Relaxed structures: SrSi2

In SrSi2, one Sr atom in 8 was replaced by K, Ba or Eu. All runs used one cell of 24 atoms, in which the atoms and the lattice relaxed.

SrSi2 (R-3m), relaxed in PBEsol:
{"group": "R-3m", "cell": {"a": 3.932, "c": 31.551}, "sites": [["Si", "6c", 0, 0, 0.1815], ["Si", "6c", 0, 0, 0.3451], ["Sr", "6c", 0, 0, 0.0791]]}

SrSi2 (R-3m), relaxed in HSE06:
{"group": "R-3m", "cell": {"a": 3.942, "c": 32.187}, "sites": [["Si", "6c", 0, 0, 0.1811], ["Si", "6c", 0, 0, 0.3456], ["Sr", "6c", 0, 0, 0.0799]]}

K substituting for Sr in SrSi2 (R-3m), 1 in 8, relaxed in PBEsol:
{"group": "R3m", "cell": {"a": 7.843, "c": 32.052}, "sites": [["K", "3a", 0, 0, 0.5794], ["Si", "3a", 0, 0, 0.1519], ["Si", "3a", 0, 0, 0.3195], ["Si", "3a", 0, 0, 0.6812], ["Si", "3a", 0, 0, 0.8452], ["Si", "9b", 0.0001, 0.5001, 0.682], ["Si", "9b", 0.0033, 0.5017, 0.8447], ["Si", "9b", 0.1667, 0.3334, 0.4875], ["Si", "9b", 0.1676, 0.3353, 0.653], ["Sr", "3a", 0, 0, 0.4205], ["Sr", "9b", 0.0005, 0.5002, 0.5802], ["Sr", "9b", 0.0016, 0.5008, 0.4201]]}

K substituting for Sr in SrSi2 (R-3m), 1 in 8, relaxed in HSE06:
{"group": "R3m", "cell": {"a": 7.862, "c": 32.691}, "sites": [["K", "3a", 0, 0, 0.0798], ["Si", "3a", 0, 0, 0.1808], ["Si", "3a", 0, 0, 0.3455], ["Si", "3a", 0, 0, 0.6512], ["Si", "3a", 0, 0, 0.82], ["Si", "9b", 0.0001, 0.5001, 0.6539], ["Si", "9b", 0.0002, 0.5001, 0.1817], ["Si", "9b", 0.004, 0.502, 0.3448], ["Si", "9b", 0.1676, 0.3353, 0.1534], ["Sr", "3a", 0, 0, 0.92], ["Sr", "9b", 0.0006, 0.5003, 0.0811], ["Sr", "9b", 0.0018, 0.5009, 0.9193]]}

Ba substituting for Sr in SrSi2 (R-3m), 1 in 8, relaxed in PBEsol:
{"group": "R3m", "cell": {"a": 7.879, "c": 31.824}, "sites": [["Ba", "3a", 0, 0, 0.5778], ["Si", "3a", 0, 0, 0.1515], ["Si", "3a", 0, 0, 0.3189], ["Si", "3a", 0, 0, 0.6813], ["Si", "3a", 0, 0, 0.8456], ["Si", "9b", 0.0059, 0.5029, 0.8437], ["Si", "9b", 0.1669, 0.3337, 0.4886], ["Si", "9b", 0.1673, 0.3346, 0.0156], ["Si", "9b", 0.1683, 0.3365, 0.653], ["Sr", "3a", 0, 0, 0.4214], ["Sr", "9b", 0.0005, 0.5003, 0.5796], ["Sr", "9b", 0.0021, 0.501, 0.4206]]}

Ba substituting for Sr in SrSi2 (R-3m), 1 in 8, relaxed in HSE06:
{"group": "R3m", "cell": {"a": 7.902, "c": 32.454}, "sites": [["Ba", "3a", 0, 0, 0.9218], ["Si", "3a", 0, 0, 0.1807], ["Si", "3a", 0, 0, 0.3491], ["Si", "3a", 0, 0, 0.6537], ["Si", "3a", 0, 0, 0.8191], ["Si", "9b", 0.0005, 0.5003, 0.3453], ["Si", "9b", 0.0012, 0.5006, 0.8181], ["Si", "9b", 0.003, 0.5015, 0.1801], ["Si", "9b", 0.1699, 0.3397, 0.989], ["Sr", "3a", 0, 0, 0.0793], ["Sr", "9b", 0.167, 0.3339, 0.2528], ["Sr", "9b", 0.1676, 0.3351, 0.4136]]}

Eu substituting for Sr in SrSi2 (R-3m), 1 in 8, spin-polarized, relaxed in PBEsol:
{"group": "R3m", "cell": {"a": 7.86, "c": 31.234}, "sites": [["Eu", "3a", 0, 0, 0.0779], ["Si", "3a", 0, 0, 0.1804], ["Si", "3a", 0, 0, 0.345], ["Si", "3a", 0, 0, 0.6567], ["Si", "3a", 0, 0, 0.8183], ["Si", "9b", 0.0009, 0.5005, 0.1811], ["Si", "9b", 0.001, 0.5005, 0.6556], ["Si", "9b", 0.0021, 0.5011, 0.8174], ["Si", "9b", 0.168, 0.336, 0.6793], ["Sr", "3a", 0, 0, 0.9211], ["Sr", "9b", 0.1667, 0.3335, 0.4123], ["Sr", "9b", 0.1669, 0.3337, 0.2545]]}

Eu substituting for Sr in SrSi2 (R-3m), 1 in 8, spin-polarized, relaxed in HSE06:
{"group": "R3m", "cell": {"a": 7.884, "c": 32.046}, "sites": [["Eu", "3a", 0, 0, 0.0792], ["Si", "3a", 0, 0, 0.1806], ["Si", "3a", 0, 0, 0.3456], ["Si", "3a", 0, 0, 0.655], ["Si", "3a", 0, 0, 0.8189], ["Si", "9b", 0.0004, 0.5002, 0.181], ["Si", "9b", 0.0004, 0.5002, 0.6548], ["Si", "9b", 0.0008, 0.5004, 0.8184], ["Si", "9b", 0.1671, 0.3342, 0.6793], ["Sr", "3a", 0, 0, 0.9202], ["Sr", "9b", 0.1667, 0.3334, 0.4132], ["Sr", "9b", 0.1667, 0.3335, 0.2535]]}
